Relaxed structures: HfSi2GeO8

Hydrostatic pressure was applied to HfSi2GeO8. The atoms and the lattice relaxed at each pressure.

HfSi2GeO8 (Cmm2), relaxed in r2SCAN-L (VASP):
{"group": "Cmm2", "cell": {"a": 6.126, "b": 6.327, "c": 5.799}, "sites": [["Ge", "2b", 0, 0.5, 0.5119], ["Hf", "2a", 0, 0, 0.2462], ["O", "4d", 0.1941, 0, 0.5304], ["O", "4d", 0.2045, 0, 0.9722], ["O", "4e", 0, 0.301, 0.7616], ["O", "4e", 0, 0.3225, 0.2353], ["Si", "2a", 0, 0, 0.7552], ["Si", "2b", 0, 0.5, 0.9876]]}

HfSi2GeO8 (Cmm2), relaxed in optB88-vdW (CP2K):
{"group": "Cmm2", "cell": {"a": 6.164, "b": 6.355, "c": 5.841}, "sites": [["Ge", "2b", 0, 0.5, 0.5118], ["Hf", "2a", 0, 0, 0.2457], ["O", "4d", 0.1923, 0, 0.5287], ["O", "4d", 0.2031, 0, 0.9737], ["O", "4e", 0, 0.3014, 0.7628], ["O", "4e", 0, 0.3214, 0.2341], ["Si", "2a", 0, 0, 0.7556], ["Si", "2b", 0, 0.5, 0.9883]]}

HfSi2GeO8 (Cmm2), at 1.5 GPa, relaxed in r2SCAN (our DFT code):
{"group": "Cmm2", "cell": {"a": 6.1, "b": 6.311, "c": 5.777}, "sites": [["Ge", "2b", 0, 0.5, 0.5123], ["Hf", "2a", 0, 0, 0.2463], ["O", "4d", 0.1953, 0, 0.5311], ["O", "4d", 0.205, 0, 0.9712], ["O", "4e", 0, 0.3011, 0.7609], ["O", "4e", 0, 0.3231, 0.2363], ["Si", "2a", 0, 0, 0.7549], ["Si", "2b", 0, 0.5, 0.9875]]}

HfSi2GeO8 (Cmm2), at 1.5 GPa, relaxed in PBEsol (our DFT code):
{"group": "Cmm2", "cell": {"a": 6.116, "b": 6.316, "c": 5.787}, "sites": [["Ge", "2b", 0, 0.5, 0.5119], ["Hf", "2a", 0, 0, 0.2462], ["O", "4d", 0.1947, 0, 0.5305], ["O", "4d", 0.2048, 0, 0.9719], ["O", "4e", 0, 0.3007, 0.7613], ["O", "4e", 0, 0.3226, 0.2358], ["Si", "2a", 0, 0, 0.7552], ["Si", "2b", 0, 0.5, 0.9877]]}

HfSi2GeO8 (Cmm2), at 1.5 GPa, relaxed in r2SCAN-L (VASP):
{"group": "Cmm2", "cell": {"a": 6.111, "b": 6.311, "c": 5.793}, "sites": [["Ge", "2b", 0, 0.5, 0.5118], ["Hf", "2a", 0, 0, 0.2462], ["O", "4d", 0.1943, 0, 0.5304], ["O", "4d", 0.2048, 0, 0.9722], ["O", "4e", 0, 0.3007, 0.7616], ["O", "4e", 0, 0.3225, 0.2353], ["Si", "2a", 0, 0, 0.7553], ["Si", "2b", 0, 0.5, 0.9876]]}

HfSi2GeO8 (Cmm2), at 1.5 GPa, relaxed in optB88-vdW (CP2K):
{"group": "Cmm2", "cell": {"a": 6.147, "b": 6.338, "c": 5.835}, "sites": [["Ge", "2b", 0, 0.5, 0.5118], ["Hf", "2a", 0, 0, 0.2455], ["O", "4d", 0.1923, 0, 0.5287], ["O", "4d", 0.2038, 0, 0.9737], ["O", "4e", 0, 0.3008, 0.7628], ["O", "4e", 0, 0.3213, 0.2342], ["Si", "2a", 0, 0, 0.7555], ["Si", "2b", 0, 0.5, 0.9884]]}

HfSi2GeO8 (Cmm2), at 3 GPa, relaxed in r2SCAN (our DFT code):
{"group": "Cmm2", "cell": {"a": 6.087, "b": 6.296, "c": 5.771}, "sites": [["Ge", "2b", 0, 0.5, 0.5123], ["Hf", "2a", 0, 0, 0.2464], ["O", "4d", 0.1955, 0, 0.5311], ["O", "4d", 0.2053, 0, 0.9711], ["O", "4e", 0, 0.3007, 0.7609], ["O", "4e", 0, 0.3231, 0.2364], ["Si", "2a", 0, 0, 0.7549], ["Si", "2b", 0, 0.5, 0.9874]]}

HfSi2GeO8 (Cmm2), at 3 GPa, relaxed in PBEsol (our DFT code):
{"group": "Cmm2", "cell": {"a": 6.102, "b": 6.301, "c": 5.781}, "sites": [["Ge", "2b", 0, 0.5, 0.5118], ["Hf", "2a", 0, 0, 0.2463], ["O", "4d", 0.1948, 0, 0.5306], ["O", "4d", 0.2051, 0, 0.9719], ["O", "4e", 0, 0.3004, 0.7613], ["O", "4e", 0, 0.3226, 0.2358], ["Si", "2a", 0, 0, 0.7552], ["Si", "2b", 0, 0.5, 0.9877]]}

HfSi2GeO8 (Cmm2), at 3 GPa, relaxed in r2SCAN-L (VASP):
{"group": "Cmm2", "cell": {"a": 6.099, "b": 6.298, "c": 5.786}, "sites": [["Ge", "2b", 0, 0.5, 0.5118], ["Hf", "2a", 0, 0, 0.2462], ["O", "4d", 0.1946, 0, 0.5304], ["O", "4d", 0.205, 0, 0.9721], ["O", "4e", 0, 0.3003, 0.7616], ["O", "4e", 0, 0.3225, 0.2354], ["Si", "2a", 0, 0, 0.7553], ["Si", "2b", 0, 0.5, 0.9876]]}

HfSi2GeO8 (Cmm2), at 3 GPa, relaxed in optB88-vdW (CP2K):
{"group": "Cmm2", "cell": {"a": 6.131, "b": 6.322, "c": 5.828}, "sites": [["Ge", "2b", 0, 0.5, 0.5117], ["Hf", "2a", 0, 0, 0.2455], ["O", "4d", 0.1925, 0, 0.5288], ["O", "4d", 0.2041, 0, 0.9736], ["O", "4e", 0, 0.3005, 0.7627], ["O", "4e", 0, 0.3213, 0.2343], ["Si", "2a", 0, 0, 0.7556], ["Si", "2b", 0, 0.5, 0.9883]]}

HfSi2GeO8 (Cmm2), at 4.5 GPa, relaxed in r2SCAN (our DFT code):
{"group": "Cmm2", "cell": {"a": 6.074, "b": 6.283, "c": 5.764}, "sites": [["Ge", "2b", 0, 0.5, 0.5122], ["Hf", "2a", 0, 0, 0.2464], ["O", "4d", 0.1956, 0, 0.5311], ["O", "4d", 0.2055, 0, 0.9711], ["O", "4e", 0, 0.3004, 0.7609], ["O", "4e", 0, 0.323, 0.2364], ["Si", "2a", 0, 0, 0.7549], ["Si", "2b", 0, 0.5, 0.9874]]}

HfSi2GeO8 (Cmm2), at 4.5 GPa, relaxed in PBEsol (our DFT code):
{"group": "Cmm2", "cell": {"a": 6.088, "b": 6.287, "c": 5.774}, "sites": [["Ge", "2b", 0, 0.5, 0.5118], ["Hf", "2a", 0, 0, 0.2463], ["O", "4d", 0.195, 0, 0.5306], ["O", "4d", 0.2053, 0, 0.9718], ["O", "4e", 0, 0.3, 0.7613], ["O", "4e", 0, 0.3226, 0.2358], ["Si", "2a", 0, 0, 0.7553], ["Si", "2b", 0, 0.5, 0.9876]]}

HfSi2GeO8 (Cmm2), at 4.5 GPa, relaxed in r2SCAN-L (VASP):
{"group": "Cmm2", "cell": {"a": 6.085, "b": 6.283, "c": 5.779}, "sites": [["Ge", "2b", 0, 0.5, 0.5118], ["Hf", "2a", 0, 0, 0.2463], ["O", "4d", 0.1947, 0, 0.5305], ["O", "4d", 0.2052, 0, 0.9721], ["O", "4e", 0, 0.3, 0.7615], ["O", "4e", 0, 0.3225, 0.2354], ["Si", "2a", 0, 0, 0.7553], ["Si", "2b", 0, 0.5, 0.9875]]}

HfSi2GeO8 (Cmm2), at 4.5 GPa, relaxed in optB88-vdW (CP2K):
{"group": "Cmm2", "cell": {"a": 6.116, "b": 6.307, "c": 5.821}, "sites": [["Ge", "2b", 0, 0.5, 0.5117], ["Hf", "2a", 0, 0, 0.2456], ["O", "4d", 0.1927, 0, 0.5288], ["O", "4d", 0.2043, 0, 0.9736], ["O", "4e", 0, 0.3002, 0.7627], ["O", "4e", 0, 0.3213, 0.2343], ["Si", "2a", 0, 0, 0.7556], ["Si", "2b", 0, 0.5, 0.9883]]}
